CaAl2 (P6/mmm)

The starting structure is that of BaSi2 (P-3m1), with Ba replaced by Ca and Si replaced by Al.

The geometry is from r2SCAN (VASP, 450 eV cutoff) under symmetry constraints. Values from PBE (VASP) and the machine-learned potential PET-MAD-S 1.6 follow a separate relaxation.

Computing times, on virtual CPUs of a shared server
Method | k-points | One run
r2SCAN (VASP) | 10×10×11 | not given
r2SCAN (GPAW) | 10×10×11 | 85 s on 2 CPUs
PBE (VASP) | 10×10×11 | not given
rSCAN (GPAW) | 10×10×11 | 79 s on 2 CPUs
PET-MAD-S 1.6 | n/a | under 1 s on 1 CPU
One run is the wall time to compute the 3-atom cell from scratch, at fixed geometry with those k-points, plus any analysis of its bands, orbitals and charges, which differs between methods.

A machine-learned potential finds that this structure, once disturbed, distorts and gains at least 59 meV per atom. The density of states is a broadened average over interpolated bands, and can be 20% or more from the value at the Fermi level itself. The Fermi velocity is from interpolated bands, which at times puts it 10 to 20% too low.

The crystal is hexagonal, P6/mmm (No. 191), with a = 4.586 Å, c = 3.768 Å. Its sites are Al 2d (1/3, 2/3, 1/2); Ca 1a (0, 0, 0).

At 0 K, PBE finds no imaginary vibration at the zone centre, though PET-MAD-S 1.6 finds it unstable, with imaginary vibration in a supercell of 48 atoms (down to 168i cm⁻¹). In r2SCAN another structure, of space group Fd-3m, lies 81 meV/atom lower.

Property | r2SCAN | PBE | PET-MAD-S 1.6
Formation energy (eV/atom) | −0.279 | −0.259 | −0.278
Volume per atom (Å³) | 22.88 | 22.79 | 22.46
Bulk modulus (GPa) | n/a | 46 | 47
Density of states at E_F (states/eV per atom) | 0.42 | 0.46 | n/a
Shear modulus (GPa) | n/a | 38 | 39
Debye temperature from elasticity (K) | n/a | 470 | 477
Highest phonon at Γ (cm⁻¹) | n/a | 343 | 348
Mean Fermi velocity (10⁵ m/s) | 7.8 | 7.3 | n/a

It has no band gap in r2SCAN, and the states at the Fermi level are mainly Ca d and Al p.